Relaxed structures: GeFe2O4

In GeFe2O4, one Ge atom in 4 was replaced by In or Sb. All runs used one cell of 28 atoms, in which the atoms and the lattice relaxed.

GeFe2O4 (I41/amd), spin-polarized, relaxed in PBEsol (VASP):
{"group": "I4_1/amd", "origin": 2, "cell": {"a": 5.898, "c": 8.344}, "sites": [["Fe", "8c", 0, 0, 0], ["Ge", "4b", 0, 0.25, 0.375], ["O", "16h", 0, 0.0029, 0.2514]]}

In substituting for Ge in GeFe2O4 (I41/amd), 1 in 4, spin-polarized, relaxed in PBEsol (VASP):
{"group": "P-4m2", "cell": {"a": 5.955, "c": 8.44}, "sites": [["Fe", "4j", 0, 0.2574, 0.8791], ["Fe", "4k", 0.2595, 0.5, 0.6224], ["Ge", "1b", 0.5, 0.5, 0], ["Ge", "2g", 0, 0.5, 0.2466], ["In", "1d", 0, 0, 0.5], ["O", "4j", 0, 0.2525, 0.125], ["O", "4j", 0, 0.2769, 0.6428], ["O", "4k", 0.2433, 0.5, 0.3727], ["O", "4k", 0.2562, 0.5, 0.878]]}

Sb substituting for Ge in GeFe2O4 (I41/amd), 1 in 4, spin-polarized, relaxed in PBEsol (VASP):
{"group": "P-4m2", "cell": {"a": 5.966, "c": 8.463}, "sites": [["Fe", "4j", 0, 0.254, 0.8836], ["Fe", "4k", 0.2646, 0.5, 0.6284], ["Ge", "1b", 0.5, 0.5, 0], ["Ge", "2g", 0, 0.5, 0.2494], ["O", "4j", 0, 0.2529, 0.1279], ["O", "4j", 0, 0.278, 0.6443], ["O", "4k", 0.2425, 0.5, 0.3757], ["O", "4k", 0.2556, 0.5, 0.8789], ["Sb", "1d", 0, 0, 0.5]]}
